Relaxed structures: CuPN2

In CuPN2, one P atom in 8 was replaced by Cr or Bi. All runs used one cell of 32 atoms, in which the atoms and the lattice relaxed.

Cr substituting for P in CuPN2 (I-42d), 1 in 8, spin-polarized, relaxed in HSE06:
{"group": "I-4", "cell": {"a": 6.337, "c": 15.559}, "sites": [["Cr", "2d", 0, 0.5, 0.75], ["Cu", "4e", 0, 0, 0.2494], ["Cu", "4f", 0, 0.5, 0.5073], ["Cu", "8g", 0.2382, 0.7407, 0.6299], ["N", "8g", 0.0325, 0.2133, 0.0592], ["N", "8g", 0.0407, 0.7038, 0.3139], ["N", "8g", 0.0467, 0.726, 0.8189], ["N", "8g", 0.052, 0.2028, 0.5619], ["P", "2a", 0, 0, 0], ["P", "2b", 0, 0, 0.5], ["P", "2c", 0, 0.5, 0.25], ["P", "8g", 0.2379, 0.2548, 0.1216]]}

Cr substituting for P in CuPN2 (I-42d), 1 in 8, spin-polarized, relaxed in PBEsol:
{"group": "I-4", "cell": {"a": 6.241, "c": 15.789}, "sites": [["Cr", "2d", 0, 0.5, 0.75], ["Cu", "4e", 0, 0, 0.2488], ["Cu", "4f", 0, 0.5, 0.507], ["Cu", "8g", 0.2383, 0.7404, 0.6295], ["N", "8g", 0.0272, 0.2184, 0.0592], ["N", "8g", 0.0355, 0.7091, 0.3138], ["N", "8g", 0.0424, 0.7308, 0.8188], ["N", "8g", 0.0467, 0.2077, 0.562], ["P", "2a", 0, 0, 0], ["P", "2b", 0, 0, 0.5], ["P", "2c", 0, 0.5, 0.25], ["P", "8g", 0.2379, 0.2545, 0.1219]]}

Cr substituting for P in CuPN2 (I-42d), 1 in 8, spin-polarized, relaxed in r2SCAN:
{"group": "I-4", "cell": {"a": 6.304, "c": 15.672}, "sites": [["Cr", "2d", 0, 0.5, 0.75], ["Cu", "4e", 0, 0, 0.2487], ["Cu", "4f", 0, 0.5, 0.5081], ["Cu", "8g", 0.2372, 0.7397, 0.6306], ["N", "8g", 0.0296, 0.216, 0.0588], ["N", "8g", 0.0383, 0.7057, 0.314], ["N", "8g", 0.045, 0.7307, 0.8196], ["N", "8g", 0.0508, 0.2045, 0.5618], ["P", "2a", 0, 0, 0], ["P", "2b", 0, 0, 0.5], ["P", "2c", 0, 0.5, 0.25], ["P", "8g", 0.2369, 0.2544, 0.1216]]}

Cr substituting for P in CuPN2 (I-42d), 1 in 8, spin-polarized, relaxed in r2SCAN+rVV10:
{"group": "I-4", "cell": {"a": 6.285, "c": 15.653}, "sites": [["Cr", "2d", 0, 0.5, 0.75], ["Cu", "4e", 0, 0, 0.2491], ["Cu", "4f", 0, 0.5, 0.5079], ["Cu", "8g", 0.2371, 0.7402, 0.6304], ["N", "8g", 0.0288, 0.2166, 0.0589], ["N", "8g", 0.0378, 0.7063, 0.314], ["N", "8g", 0.0444, 0.7312, 0.8195], ["N", "8g", 0.0502, 0.2051, 0.5619], ["P", "2a", 0, 0, 0], ["P", "2b", 0, 0, 0.5], ["P", "2c", 0, 0.5, 0.25], ["P", "8g", 0.2369, 0.2544, 0.1216]]}

Bi substituting for P in CuPN2 (I-42d), 1 in 8, relaxed in HSE06:
{"group": "I-4", "cell": {"a": 6.418, "c": 15.768}, "sites": [["Bi", "2d", 0, 0.5, 0.75], ["Cu", "4e", 0, 0, 0.2536], ["Cu", "4f", 0, 0.5, 0.5056], ["Cu", "8g", 0.2401, 0.2422, 0.3778], ["N", "8g", 0.0322, 0.2158, 0.0558], ["N", "8g", 0.0397, 0.752, 0.8285], ["N", "8g", 0.0461, 0.7008, 0.3138], ["N", "8g", 0.0561, 0.1999, 0.5617], ["P", "2a", 0, 0, 0], ["P", "2b", 0, 0, 0.5], ["P", "2c", 0, 0.5, 0.25], ["P", "8g", 0.232, 0.2566, 0.1188]]}

Bi substituting for P in CuPN2 (I-42d), 1 in 8, relaxed in PBEsol:
{"group": "I-4", "cell": {"a": 6.323, "c": 16.069}, "sites": [["Bi", "2d", 0, 0.5, 0.75], ["Cu", "4e", 0, 0, 0.2532], ["Cu", "4f", 0, 0.5, 0.5084], ["Cu", "8g", 0.237, 0.7553, 0.6237], ["N", "8g", 0.0257, 0.2237, 0.0545], ["N", "8g", 0.036, 0.767, 0.8301], ["N", "8g", 0.0396, 0.7059, 0.3143], ["N", "8g", 0.0516, 0.2051, 0.5617], ["P", "2a", 0, 0, 0], ["P", "2b", 0, 0, 0.5], ["P", "2c", 0, 0.5, 0.25], ["P", "8g", 0.2292, 0.2568, 0.1186]]}

Bi substituting for P in CuPN2 (I-42d), 1 in 8, relaxed in r2SCAN:
{"group": "I-4", "cell": {"a": 6.386, "c": 15.928}, "sites": [["Bi", "2d", 0, 0.5, 0.75], ["Cu", "4e", 0, 0, 0.2521], ["Cu", "4f", 0, 0.5, 0.5081], ["Cu", "8g", 0.2371, 0.7557, 0.6249], ["N", "8g", 0.028, 0.2207, 0.0545], ["N", "8g", 0.0392, 0.7625, 0.8303], ["N", "8g", 0.0426, 0.7026, 0.3144], ["N", "8g", 0.0555, 0.2018, 0.5615], ["P", "2a", 0, 0, 0], ["P", "2b", 0, 0, 0.5], ["P", "2c", 0, 0.5, 0.25], ["P", "8g", 0.2289, 0.2572, 0.1182]]}

Bi substituting for P in CuPN2 (I-42d), 1 in 8, relaxed in r2SCAN+rVV10:
{"group": "I-4", "cell": {"a": 6.365, "c": 15.909}, "sites": [["Bi", "2d", 0, 0.5, 0.75], ["Cu", "4e", 0, 0, 0.2531], ["Cu", "4f", 0, 0.5, 0.5083], ["Cu", "8g", 0.2368, 0.7562, 0.6248], ["N", "8g", 0.0273, 0.2212, 0.0546], ["N", "8g", 0.0384, 0.7631, 0.8301], ["N", "8g", 0.0422, 0.7032, 0.3143], ["N", "8g", 0.0548, 0.2025, 0.5615], ["P", "2a", 0, 0, 0], ["P", "2b", 0, 0, 0.5], ["P", "2c", 0, 0.5, 0.25], ["P", "8g", 0.2289, 0.2569, 0.1183]]}
